Relaxed structures: ScPd4Ga2Al

Films of ScPd4Ga2Al with (10-10) faces were cut to different thicknesses. Each has the bulk's composition, and bare surfaces. Indices refer to the conventional cell of the ordered crystal (R-3m). On the cubic axes of the simpler crystal in which Al and Sc aren't told apart, (10-10) is of the type {211}. The in-plane lattice was held at the bulk's, and all atoms relaxed.

ScPd4Ga2Al (R-3m), relaxed in PBEsol:
{"group": "R-3m", "cell": {"a": 4.384, "c": 21.523}, "sites": [["Al", "3b", 0, 0, 0.5], ["Ga", "6c", 0, 0, 0.2534], ["Pd", "6c", 0, 0, 0.1295], ["Pd", "6c", 0, 0, 0.3834], ["Sc", "3a", 0, 0, 0]]}

The (10-10) surface of ScPd4Ga2Al (R-3m), 3.8 Å film, relaxed in r2SCAN:
24
Lattice="4.4033 0 0 0 21.6846 0 0 0 15.531" pbc="T T F"
Sc 2.202 7.212 6.339
Pd 2.202 15.425 6.497
Ga 2.202 1.694 6.647
Pd 2.202 10.095 6.596
Ga 2.202 12.762 6.606
Pd 2.202 4.454 6.656
Al 2.202 18.024 6.689
Pd 2.202 20.801 6.881
Ga 0 8.994 7.529
Pd 0 6.277 7.624
Pd 0 17.25 7.741
Al 0 3.614 7.766
Pd 0 11.663 7.79
Sc 0 14.456 7.766
Pd 0 0.952 7.907
Ga 0 19.919 8.003
Pd 2.202 8.112 8.65
Al 2.202 10.889 8.842
Pd 2.202 2.774 8.875
Ga 2.202 5.534 8.884
Ga 2.202 16.151 8.926
Pd 2.202 18.817 8.935
Pd 2.202 13.488 9.034
Sc 2.202 0.016 9.192

The (10-10) surface of ScPd4Ga2Al (R-3m), 3.8 Å film, relaxed in PBEsol:
24
Lattice="4.3839 0 0 0 21.5228 0 0 0 15.531" pbc="T T F"
Sc 2.192 7.157 6.34
Pd 2.192 15.312 6.515
Ga 2.192 1.684 6.636
Pd 2.192 10.028 6.63
Ga 2.192 12.665 6.594
Al 2.192 17.892 6.65
Pd 2.192 4.425 6.664
Pd 2.192 20.656 6.884
Pd 0 6.238 7.629
Ga 0 8.932 7.556
Pd 0 17.115 7.737
Al 0 3.587 7.766
Pd 0 11.582 7.794
Sc 0 14.349 7.766
Pd 0 0.936 7.902
Ga 0 19.765 7.975
Pd 2.192 8.041 8.647
Pd 2.192 2.75 8.867
Ga 2.192 5.49 8.895
Al 2.192 10.805 8.881
Ga 2.192 16.032 8.938
Pd 2.192 18.669 8.901
Pd 2.192 13.385 9.016
Sc 2.192 0.017 9.191

The (10-10) surface of ScPd4Ga2Al (R-3m), 5.1 Å film, relaxed in r2SCAN:
32
Lattice="4.4033 0 0 0 21.6846 0 0 0 16.7966" pbc="T T F"
Ga 2.202 2.077 6.393
Pd 2.202 21.126 6.373
Pd 2.202 4.708 6.644
Sc 2.202 7.489 6.616
Al 2.202 18.491 6.712
Ga 2.202 12.966 6.928
Al 0 3.691 7.119
Pd 2.202 15.863 7.094
Ga 0 20.177 7.088
Pd 2.202 10.325 7.214
Pd 0 1.156 7.322
Pd 0 17.651 7.547
Pd 0 6.312 7.612
Ga 0 9.116 7.675
Pd 0 11.946 7.874
Sc 0 14.673 7.89
Pd 2.202 2.511 8.923
Sc 2.202 21.468 8.907
Ga 2.202 5.34 9.122
Pd 2.202 8.145 9.185
Pd 2.202 18.49 9.25
Pd 2.202 13.3 9.475
Pd 0 4.132 9.582
Al 2.202 10.765 9.678
Ga 2.202 15.964 9.708
Pd 0 20.278 9.703
Ga 0 1.49 9.869
Al 0 17.65 10.085
Sc 0 6.968 10.181
Pd 0 9.749 10.153
Ga 0 12.379 10.403
Pd 0 15.015 10.424

The (10-10) surface of ScPd4Ga2Al (R-3m), 5.1 Å film, relaxed in PBEsol:
32
Lattice="4.3839 0 0 0 21.5228 0 0 0 16.7966" pbc="T T F"
Ga 2.192 2.037 6.379
Pd 2.192 20.943 6.388
Sc 2.192 7.417 6.601
Pd 2.192 4.669 6.662
Al 2.192 18.306 6.701
Ga 2.192 12.848 6.933
Al 0 3.651 7.137
Pd 2.192 15.707 7.085
Ga 0 19.996 7.123
Pd 2.192 10.229 7.206
Pd 0 1.118 7.33
Pd 0 6.27 7.637
Pd 0 17.467 7.567
Ga 0 9.029 7.667
Pd 0 11.82 7.903
Sc 0 14.542 7.894
Pd 2.192 2.529 8.893
Sc 2.192 21.33 8.903
Ga 2.192 5.32 9.129
Pd 2.192 8.078 9.159
Pd 2.192 18.404 9.23
Pd 2.192 13.23 9.467
Pd 0 4.119 9.591
Al 2.192 10.697 9.659
Ga 2.192 15.875 9.673
Pd 0 20.164 9.712
Ga 0 1.5 9.864
Pd 0 9.68 10.135
Al 0 17.566 10.095
Sc 0 6.932 10.195
Ga 0 12.311 10.417
Pd 0 14.929 10.408

The (10-10) surface of ScPd4Ga2Al (R-3m), 6.3 Å film, relaxed in r2SCAN:
40
Lattice="4.4033 0 0 0 21.6846 0 0 0 18.0621" pbc="T T F"
Ga 2.202 1.785 6.54
Sc 2.202 7.204 6.459
Pd 2.202 15.484 6.523
Ga 2.202 12.778 6.617
Pd 2.202 10.178 6.718
Al 2.202 18.038 6.746
Pd 2.202 20.753 6.669
Pd 2.202 4.481 6.797
Ga 0 9.057 7.494
Pd 0 1.016 7.636
Sc 0 14.46 7.621
Al 0 3.624 7.718
Pd 0 6.244 7.742
Ga 0 19.957 7.711
Pd 0 17.291 7.806
Pd 0 11.779 7.862
Pd 2.202 8.242 8.85
Sc 2.202 0 9.031
Pd 2.202 2.715 9.011
Al 2.202 10.842 9.031
Ga 2.202 16.143 8.967
Ga 2.202 5.542 9.095
Pd 2.202 18.97 9.051
Pd 2.202 13.442 9.212
Pd 0 9.905 10.2
Pd 0 4.393 10.256
Pd 0 15.441 10.32
Al 0 18.06 10.344
Ga 0 1.727 10.351
Sc 0 7.224 10.442
Pd 0 20.668 10.426
Ga 0 12.627 10.568
Al 2.202 3.647 11.316
Pd 2.202 11.506 11.344
Pd 2.202 17.204 11.265
Pd 2.202 0.932 11.393
Ga 2.202 8.907 11.445
Pd 2.202 6.201 11.539
Ga 2.202 19.899 11.522
Sc 2.202 14.481 11.603

The (10-10) surface of ScPd4Ga2Al (R-3m), 6.3 Å film, relaxed in PBEsol:
40
Lattice="4.3839 0 0 0 21.5228 0 0 0 18.0621" pbc="T T F"
Sc 2.192 7.167 6.445
Ga 2.192 1.772 6.546
Ga 2.192 12.692 6.618
Pd 2.192 15.367 6.563
Pd 2.192 10.101 6.726
Al 2.192 17.914 6.737
Pd 2.192 20.609 6.679
Pd 2.192 4.46 6.791
Ga 0 8.984 7.5
Sc 0 14.352 7.647
Pd 0 0.998 7.658
Al 0 3.596 7.695
Pd 0 6.214 7.731
Ga 0 19.813 7.718
Pd 0 17.162 7.832
Pd 0 11.683 7.863
Pd 2.192 8.172 8.848
Sc 2.192 0 9.031
Pd 2.192 2.709 9.006
Al 2.192 10.761 9.031
Ga 2.192 16.019 8.986
Ga 2.192 5.504 9.076
Pd 2.192 18.813 9.056
Pd 2.192 13.351 9.214
Pd 0 4.36 10.23
Pd 0 9.84 10.199
Ga 0 1.71 10.344
Pd 0 15.309 10.331
Sc 0 7.17 10.415
Al 0 17.926 10.367
Pd 0 20.525 10.404
Ga 0 12.539 10.562
Al 2.192 3.609 11.326
Pd 2.192 11.422 11.336
Pd 2.192 17.062 11.271
Pd 2.192 0.914 11.383
Ga 2.192 8.831 11.444
Pd 2.192 6.156 11.499
Ga 2.192 19.751 11.516
Sc 2.192 14.356 11.618
